Relaxed structures from a DFT study of SiGe (F-43m) with P on 3.12% of the Si sites (7.3×10²⁰ cm⁻³); ordered alloy, periodic array of neutral dopants, at the undoped r2SCAN lattice

They can include metastable forms, forms that only their symmetry keeps from distorting, and reference structures, such as a clean host or a free molecule. Many lattices were held, and may come from another functional.

A doped cell (32 Ge, 1 P and 31 Si atoms), relaxed in r2SCAN on the undoped crystal's lattice:
64
Lattice="11.0936 0 0 0 11.0936 0 0 0 11.0936" pbc="T T T"
Ge 5.545 0.013 0.005
Ge 2.779 2.774 0.003
Ge 11.09 5.557 0.005
Ge 8.324 8.319 0.003
Si 1.392 1.386 1.382
Si 6.956 1.391 1.388
Si 9.71 4.144 1.384
Si 4.165 4.18 1.384
Si 1.388 6.938 1.386
Si 6.918 6.932 1.384
Si 4.162 9.712 1.383
Si 9.713 9.707 1.381
Ge 2.78 0.006 2.768
Ge 0.011 2.773 2.769
Ge 5.543 2.768 2.765
Ge 2.77 5.549 2.77
Ge 8.331 5.557 2.763
Ge 5.549 8.328 2.769
Ge 11.091 8.318 2.771
Ge 8.326 11.087 2.769
Si 9.708 1.391 4.139
Si 4.162 6.936 4.14
Si 4.165 1.386 4.177
Si 1.392 4.159 4.157
P 6.936 4.164 4.16
Si 9.711 6.933 4.178
Si 1.387 9.712 4.161
Si 6.939 9.705 4.156
Ge 2.771 2.773 5.547
Ge 0.016 5.549 5.545
Ge 2.779 8.318 5.548
Ge 8.327 8.329 5.547
Ge 5.55 11.082 5.545
Ge 11.09 0.013 5.551
Ge 8.33 2.768 5.553
Ge 5.541 5.56 5.555
Si 1.389 1.389 6.936
Si 6.918 1.386 6.93
Si 4.163 4.145 6.932
Si 9.711 4.18 6.929
Si 1.393 6.937 6.933
Si 6.955 6.937 6.932
Si 4.161 9.705 6.934
Si 9.712 9.712 6.933
Ge 2.776 0 8.319
Ge 8.326 0.005 8.315
Ge 5.548 2.772 8.323
Ge 11.092 2.774 8.316
Ge 8.325 5.549 8.324
Ge 2.78 5.552 8.315
Ge 0.002 8.321 8.318
Ge 5.547 8.318 8.316
Si 4.159 1.389 9.707
Si 9.713 1.386 9.703
Si 1.387 4.165 9.708
Si 6.938 4.159 9.702
Si 4.161 6.937 9.702
Si 9.709 6.938 9.707
Si 1.391 9.705 9.703
Si 6.934 9.712 9.708
Ge 0.008 -0.001 11.088
Ge 8.326 2.773 11.084
Ge 5.55 5.549 11.079
Ge 2.776 8.322 11.092
